Relaxed structures: LaAuZn2In

Films of LaAuZn2In with (100) faces were cut to different thicknesses. Each has the bulk's composition, and bare surfaces. The in-plane lattice was held at the bulk's, and all atoms relaxed.

LaAuZn2In (I-4m2), relaxed in PBEsol:
{"group": "I-4m2", "cell": {"a": 4.337, "c": 11.049}, "sites": [["Au", "2c", 0, 0.5, 0.25], ["In", "2d", 0, 0.5, 0.75], ["La", "2a", 0, 0, 0], ["Zn", "4e", 0, 0, 0.3906]]}

The (100) surface of LaAuZn2In (I-4m2), 4.4 Å film, relaxed in r2SCAN:
10
Lattice="4.399 0 0 0 11.0666 0 0 0 15.1773" pbc="T T F"
In 0 8.111 6.062
Zn 2.199 9.961 6.136
Zn 2.199 1.446 6.436
Au 0 2.742 6.985
La 2.199 5.407 7.008
Au 2.199 8.275 8.193
La 0 10.94 8.169
Zn 0 6.979 8.741
Zn 0 4.428 9.041
In 2.199 2.577 9.116

The (100) surface of LaAuZn2In (I-4m2), 4.4 Å film, relaxed in PBEsol:
10
Lattice="4.3369 0 0 0 11.051 0 0 0 15.1773" pbc="T T F"
In 0 8.085 6.073
Zn 2.168 9.966 6.105
Zn 2.168 1.442 6.432
Au 0 2.756 7.022
La 2.168 5.378 7.043
La 0 10.904 8.134
Au 2.168 8.282 8.155
Zn 0 6.967 8.746
In 2.168 2.559 9.104
Zn 0 4.441 9.073

The (100) surface of LaAuZn2In (I-4m2), 6.5 Å film, relaxed in r2SCAN:
15
Lattice="4.399 0 0 0 11.0666 0 0 0 17.3546" pbc="T T F"
Zn 2.199 1.271 6.431
In 0 8.247 6.429
La 2.199 5.532 6.634
Au 0 2.685 6.736
Zn 2.199 9.872 6.652
In 2.199 2.879 8.677
Zn 0 4.429 8.677
Zn 0 6.784 8.677
Au 2.199 8.171 8.677
La 0 11.056 8.677
Au 0 2.685 10.619
La 2.199 5.532 10.72
Zn 2.199 9.872 10.703
Zn 2.199 1.271 10.923
In 0 8.247 10.925

The (100) surface of LaAuZn2In (I-4m2), 6.5 Å film, relaxed in PBEsol:
15
Lattice="4.3369 0 0 0 11.051 0 0 0 17.3546" pbc="T T F"
Zn 2.168 1.262 6.426
In 0 8.236 6.471
Au 0 2.696 6.736
La 2.168 5.506 6.67
Zn 2.168 9.874 6.679
La 0 0.02 8.677
In 2.168 2.856 8.677
Zn 0 4.413 8.677
Zn 0 6.754 8.677
Au 2.168 8.162 8.677
Au 0 2.696 10.618
La 2.168 5.506 10.685
Zn 2.168 9.874 10.675
Zn 2.168 1.262 10.928
In 0 8.236 10.884

The (100) surface of LaAuZn2In (I-4m2), 8.7 Å film, relaxed in r2SCAN:
20
Lattice="4.399 0 0 0 11.0666 0 0 0 19.5319" pbc="T T F"
In 0 8.159 6.25
Zn 2.199 1.409 6.433
Zn 2.199 9.891 6.528
La 2.199 5.304 6.718
Au 0 2.823 6.792
La 0 0.126 8.47
Zn 0 6.69 8.501
Au 2.199 8.196 8.524
In 2.199 2.845 9.013
Zn 0 4.357 8.97
In 0 8.378 10.519
Zn 2.199 9.89 10.562
Zn 2.199 1.156 11.031
Au 0 2.663 11.008
La 2.199 5.66 11.062
Au 2.199 8.357 12.74
La 0 10.837 12.814
Zn 0 4.358 13.004
Zn 0 6.942 13.099
In 2.199 2.626 13.282

The (100) surface of LaAuZn2In (I-4m2), 8.7 Å film, relaxed in PBEsol:
20
Lattice="4.3369 0 0 0 11.051 0 0 0 19.5319" pbc="T T F"
In 0 8.153 6.305
Zn 2.168 1.416 6.466
Zn 2.168 9.911 6.57
La 2.168 5.255 6.77
Au 0 2.843 6.862
La 0 0.143 8.492
Zn 0 6.654 8.509
Au 2.168 8.166 8.512
In 2.168 2.833 9.035
Zn 0 4.356 9.035
In 0 8.359 10.497
Zn 2.168 9.881 10.497
Zn 2.168 1.129 11.023
Au 0 2.64 11.02
La 2.168 5.669 11.04
Au 2.168 8.368 12.67
La 0 10.781 12.761
Zn 0 4.385 12.962
Zn 0 6.941 13.066
In 2.168 2.627 13.227
